Relaxed structures: AlBN2

Biaxial strain was applied to AlBN2 in the (0001) plane. Positive strain is tensile. Indices refer to the conventional cell of the ordered crystal (R3m). On the cubic axes of the simpler crystal in which B and Al aren't told apart, (0001) is of the type {111}. The atoms and the rest of the lattice relaxed, so that the only stress is the imposed one.

AlBN2 (R3m), -1% biaxial strain in the (0001) plane, relaxed in PBE (VASP):
{"group": "R3m", "cell": {"a": 2.837, "c": 14.106}, "sites": [["Al", "3a", 0, 0, 0.4995], ["B", "3a", 0, 0, 0.0045], ["N", "3a", 0, 0, 0.1126], ["N", "3a", 0, 0, 0.6334]]}

AlBN2 (R3m), -1% biaxial strain in the (0001) plane, relaxed in LDA (Quantum ESPRESSO):
{"group": "R3m", "cell": {"a": 2.798, "c": 13.975}, "sites": [["Al", "3a", 0, 0, 0.5002], ["B", "3a", 0, 0, 0.9957], ["N", "3a", 0, 0, 0.3664], ["N", "3a", 0, 0, 0.8877]]}

AlBN2 (R3m), -0.5% biaxial strain in the (0001) plane, relaxed in PBE (VASP):
{"group": "R3m", "cell": {"a": 2.852, "c": 14.085}, "sites": [["Al", "3a", 0, 0, 0.5007], ["B", "3a", 0, 0, 0.9954], ["N", "3a", 0, 0, 0.3667], ["N", "3a", 0, 0, 0.8872]]}

AlBN2 (R3m), -0.5% biaxial strain in the (0001) plane, relaxed in LDA (Quantum ESPRESSO):
{"group": "R3m", "cell": {"a": 2.812, "c": 13.954}, "sites": [["Al", "3a", 0, 0, 0.4996], ["B", "3a", 0, 0, 0.0043], ["N", "3a", 0, 0, 0.1125], ["N", "3a", 0, 0, 0.6336]]}

AlBN2 (R3m), +0.5% biaxial strain in the (0001) plane, relaxed in PBE (VASP):
{"group": "R3m", "cell": {"a": 2.88, "c": 14.045}, "sites": [["Al", "3a", 0, 0, 0.5011], ["B", "3a", 0, 0, 0.9953], ["N", "3a", 0, 0, 0.3667], ["N", "3a", 0, 0, 0.8869]]}

AlBN2 (R3m), +0.5% biaxial strain in the (0001) plane, relaxed in LDA (Quantum ESPRESSO):
{"group": "R3m", "cell": {"a": 2.841, "c": 13.912}, "sites": [["Al", "3a", 0, 0, 0.5008], ["B", "3a", 0, 0, 0.9956], ["N", "3a", 0, 0, 0.3665], ["N", "3a", 0, 0, 0.8871]]}

AlBN2 (R3m), +1% biaxial strain in the (0001) plane, relaxed in PBE (VASP):
{"group": "R3m", "cell": {"a": 2.895, "c": 14.025}, "sites": [["Al", "3a", 0, 0, 0.4987], ["B", "3a", 0, 0, 0.0047], ["N", "3a", 0, 0, 0.1133], ["N", "3a", 0, 0, 0.6333]]}

AlBN2 (R3m), +1% biaxial strain in the (0001) plane, relaxed in LDA (Quantum ESPRESSO):
{"group": "R3m", "cell": {"a": 2.855, "c": 13.891}, "sites": [["Al", "3a", 0, 0, 0.501], ["B", "3a", 0, 0, 0.9956], ["N", "3a", 0, 0, 0.3665], ["N", "3a", 0, 0, 0.8869]]}

AlBN2 (R3m), +1% biaxial strain in the (0001) plane, other dimensions held, relaxed in PBE (VASP):
{"group": "R3m", "cell": {"a": 2.895, "c": 14.065}, "sites": [["Al", "3a", 0, 0, 0.4987], ["B", "3a", 0, 0, 0.0048], ["N", "3a", 0, 0, 0.1132], ["N", "3a", 0, 0, 0.6333]]}

AlBN2 (R3m), +1% biaxial strain in the (0001) plane, other dimensions held, relaxed in LDA (Quantum ESPRESSO):
{"group": "R3m", "cell": {"a": 2.855, "c": 13.933}, "sites": [["Al", "3a", 0, 0, 0.501], ["B", "3a", 0, 0, 0.9955], ["N", "3a", 0, 0, 0.3665], ["N", "3a", 0, 0, 0.887]]}
